Relaxed structures: SnO2

In SnO2, every O atom was replaced by S or Se. Each began in the structure of SnO2, and the atoms and the lattice relaxed within its symmetry.

SnO2 (P21), relaxed in r2SCAN (our DFT code):
{"group": "P2_1", "cell": {"a": 5.43, "b": 9.64, "c": 5.757, "beta": 117.8}, "sites": [["O", "2a", 0.1103, 0.5315, 0.8104], ["O", "2a", 0.2843, 0.1277, 0.9755], ["O", "2a", 0.2992, 0.8181, 0.102], ["O", "2a", 0.4629, 0.5253, 0.4167], ["Sn", "2a", 0.2575, 0.9977, 0.223], ["Sn", "2a", 0.4069, 0.6281, 0.1069]]}

SnO2 (P21), relaxed in PBEsol (our DFT code):
{"group": "P2_1", "cell": {"a": 5.419, "b": 9.634, "c": 5.735, "beta": 118.11}, "sites": [["O", "2a", 0.109, 0.531, 0.8051], ["O", "2a", 0.2791, 0.129, 0.97], ["O", "2a", 0.294, 0.8192, 0.0875], ["O", "2a", 0.4518, 0.524, 0.4163], ["Sn", "2a", 0.2582, 0.9974, 0.2211], ["Sn", "2a", 0.4066, 0.6279, 0.1076]]}

SnO2 (P21), relaxed in N12 (VASP) (doubtful: this method may have relaxed the cell to another structure than the given one):
{"group": "P2_1", "cell": {"a": 5.763, "b": 9.925, "c": 5.804, "beta": 119.64}, "sites": [["O", "2a", 0.0006, 0.4781, 0.4023], ["O", "2a", 0.1551, 0.6866, 0.8554], ["O", "2a", 0.2157, 0.9412, 0.2016], ["O", "2a", 0.3884, 0.3918, 0.0103], ["Sn", "2a", 0.0871, 0.5003, 0.7667], ["Sn", "2a", 0.2436, 0.8736, 0.9036]]}

SnO2 (P21), relaxed in r2SCAN+SOC (our DFT code):
{"group": "P2_1", "cell": {"a": 5.431, "b": 9.625, "c": 5.754, "beta": 117.79}, "sites": [["O", "2a", 0.11, 0.5316, 0.8088], ["O", "2a", 0.2851, 0.1283, 0.9777], ["O", "2a", 0.2986, 0.8181, 0.1018], ["O", "2a", 0.463, 0.5245, 0.415], ["Sn", "2a", 0.2576, 0.9978, 0.2243], ["Sn", "2a", 0.4067, 0.6281, 0.1055]]}

SnS2 (P21), relaxed in r2SCAN (our DFT code):
{"group": "P2_1", "cell": {"a": 6.128, "b": 10.496, "c": 6.35, "beta": 118.25}, "sites": [["S", "2a", 0.0323, 0.9853, 0.4068], ["S", "2a", 0.2462, 0.3279, 0.1966], ["S", "2a", 0.2719, 0.6757, 0.251], ["S", "2a", 0.4062, 0.0152, 0.0945], ["Sn", "2a", 0.0069, 0.5003, 0.2341], ["Sn", "2a", 0.3439, 0.124, 0.4005]]}

SnS2 (P21), relaxed in PBEsol (our DFT code):
{"group": "P2_1", "cell": {"a": 6.036, "b": 10.228, "c": 6.257, "beta": 118.27}, "sites": [["S", "2a", 0.029, 0.9848, 0.4094], ["S", "2a", 0.2464, 0.3258, 0.1825], ["S", "2a", 0.2588, 0.684, 0.2301], ["S", "2a", 0.4279, 0.0099, 0.1089], ["Sn", "2a", 0.0028, 0.0008, 0.7814], ["Sn", "2a", 0.357, 0.1231, 0.4145]]}

SnS2 (P21), relaxed in WC (SIESTA):
{"group": "P2_1", "cell": {"a": 6.125, "b": 9.787, "c": 6.209, "beta": 119.16}, "sites": [["S", "2a", 0.0377, 0.9831, 0.417], ["S", "2a", 0.2228, 0.6953, 0.1928], ["S", "2a", 0.2763, 0.3334, 0.205], ["S", "2a", 0.4594, 0.9992, 0.1336], ["Sn", "2a", 0.0274, 0.9999, 0.8034], ["Sn", "2a", 0.39, 0.1175, 0.4493]]}

SnSe2 (P21), relaxed in r2SCAN (our DFT code):
{"group": "P2_1", "cell": {"a": 6.337, "b": 10.932, "c": 6.633, "beta": 117.79}, "sites": [["Se", "2a", 0.0308, 0.9789, 0.4082], ["Se", "2a", 0.2367, 0.3245, 0.1736], ["Se", "2a", 0.2713, 0.6833, 0.2436], ["Se", "2a", 0.419, 0.0154, 0.0963], ["Sn", "2a", 0.0066, 0.5026, 0.2279], ["Sn", "2a", 0.3457, 0.1237, 0.4025]]}

SnSe2 (P21), relaxed in PBEsol (our DFT code):
{"group": "P2_1", "cell": {"a": 6.241, "b": 10.519, "c": 6.476, "beta": 117.8}, "sites": [["Se", "2a", 0.0274, 0.978, 0.4149], ["Se", "2a", 0.2373, 0.3197, 0.1565], ["Se", "2a", 0.2452, 0.6972, 0.2081], ["Se", "2a", 0.45, 0.0073, 0.1209], ["Sn", "2a", 0.0097, 0.0037, 0.7986], ["Sn", "2a", 0.3682, 0.1225, 0.4309]]}

SnSe2 (P21), relaxed in LDA (VASP):
{"group": "P2_1", "cell": {"a": 6.164, "b": 10.308, "c": 6.349, "beta": 117.41}, "sites": [["Se", "2a", 0.028, 0.9771, 0.4159], ["Se", "2a", 0.2348, 0.7026, 0.1952], ["Se", "2a", 0.2486, 0.3208, 0.1561], ["Se", "2a", 0.4622, 0.0017, 0.1286], ["Sn", "2a", 0.0162, 0.0037, 0.8087], ["Sn", "2a", 0.3781, 0.1226, 0.4416]]}

SnSe2 (P21), relaxed in N12 (VASP):
{"group": "P2_1", "cell": {"a": 6.287, "b": 10.996, "c": 6.67, "beta": 117.74}, "sites": [["Se", "2a", 0.0248, 0.9778, 0.402], ["Se", "2a", 0.2093, 0.3194, 0.1568], ["Se", "2a", 0.2801, 0.6808, 0.2544], ["Se", "2a", 0.4154, 0.0241, 0.0864], ["Sn", "2a", 0.0103, 0.5027, 0.2357], ["Sn", "2a", 0.3366, 0.1236, 0.3923]]}

SnSe2 (P21), relaxed in r2SCAN+SOC (our DFT code):
{"group": "P2_1", "cell": {"a": 6.339, "b": 10.933, "c": 6.633, "beta": 117.79}, "sites": [["Se", "2a", 0.0307, 0.9789, 0.4079], ["Se", "2a", 0.2367, 0.3245, 0.1734], ["Se", "2a", 0.2715, 0.6832, 0.2439], ["Se", "2a", 0.4189, 0.0155, 0.096], ["Sn", "2a", 0.0067, 0.5026, 0.2282], ["Sn", "2a", 0.3455, 0.1237, 0.4021]]}

SnSe2 (P21), relaxed in HISS (our DFT code):
{"group": "P2_1", "cell": {"a": 6.277, "b": 10.947, "c": 6.633, "beta": 117.51}, "sites": [["Se", "2a", 0.0289, 0.979, 0.4014], ["Se", "2a", 0.224, 0.3238, 0.1689], ["Se", "2a", 0.2823, 0.6791, 0.261], ["Se", "2a", 0.4086, 0.0199, 0.0832], ["Sn", "2a", 0.012, 0.5023, 0.2401], ["Sn", "2a", 0.3361, 0.1242, 0.3886]]}

SnSe2 (P21), relaxed in HSE06 (our DFT code):
{"group": "P2_1", "cell": {"a": 6.318, "b": 11.068, "c": 6.699, "beta": 117.56}, "sites": [["Se", "2a", 0.0275, 0.9781, 0.4006], ["Se", "2a", 0.2167, 0.3223, 0.1644], ["Se", "2a", 0.2845, 0.6787, 0.2631], ["Se", "2a", 0.4076, 0.0228, 0.0812], ["Sn", "2a", 0.0136, 0.5024, 0.2417], ["Sn", "2a", 0.3331, 0.1242, 0.3867]]}

SnSe2 (P21), relaxed in WC (SIESTA):
{"group": "P2_1", "cell": {"a": 6.21, "b": 10.38, "c": 6.467, "beta": 117.24}, "sites": [["Se", "2a", 0.0384, 0.9694, 0.4222], ["Se", "2a", 0.2326, 0.7055, 0.1937], ["Se", "2a", 0.2495, 0.3227, 0.1552], ["Se", "2a", 0.469, 0.0021, 0.1303], ["Sn", "2a", 0.0211, 0.0055, 0.8094], ["Sn", "2a", 0.3804, 0.1232, 0.4415]]}
